Co4Mn2GaSi (P4/nmm)

This crystal was built from Co2MnGa (Fm-3m) by making a 2 + 2 superlattice of Ga and Si (001) planes.

Method
Structure relaxed by PBEsol in the program VASP. Relaxed separately: the machine-learned potential PET-OMat-S.

Computing times, on virtual CPUs of a shared Intel Xeon server
Method | k-points | One run
PBEsol (VASP) | 9×9×3 | 4 min on 8 CPUs
r2SCAN (VASP) | 9×9×3 | 9 min on 8 CPUs
PET-OMat-S | n/a | under 1 s on 1 CPU
One run is the wall time to compute the 16-atom cell from scratch, at fixed geometry with those k-points, plus any analysis of its bands, orbitals and charges, which differs between methods.

The formation energy's elemental references include antiferromagnetic fcc Mn. The density of states is a broadened average over interpolated bands, and can be 20% or more from the value at the Fermi level itself. The spins were started parallel, and another order may lie lower.

Structure
The crystal is tetragonal (P4/nmm). Its primitive cell in extended XYZ format, in Å:
16
Lattice="0 -3.9473 0 -3.9473 0 0 0 0 -11.2403" pbc="T T T"
Mn -1.974 -1.974 -11.22
Mn -1.974 -1.974 -5.634
Mn 0 0 -2.796
Mn 0 0 -8.451
Co -1.974 0 -9.835
Co -1.974 0 -4.215
Co 0 -1.974 -1.314
Co 0 -1.974 -7.117
Co 0 -1.974 -9.835
Co 0 -1.974 -4.215
Co -1.974 0 -1.314
Co -1.974 0 -7.117
Si 0 0 -11.226
Si -1.974 -1.974 -8.444
Ga 0 0 -5.645
Ga -1.974 -1.974 -2.786

Stability
At 0 K, PET-OMat-S finds no imaginary vibration in a supercell of 64 atoms.

Properties
Property | PBEsol | PET-OMat-S
Formation energy (eV/atom) | −0.379 | −0.358
Spin moment per atom (μB) | 1.13 | n/a
Volume per atom (Å³) | 10.95 | 11.40
Bulk modulus (GPa) | n/a | 200
Density of states within 0.4 eV of E_F (states/eV per atom) | 0.48 | n/a

It has no band gap in PBEsol, and the states at the Fermi level are mainly Co d and Mn d.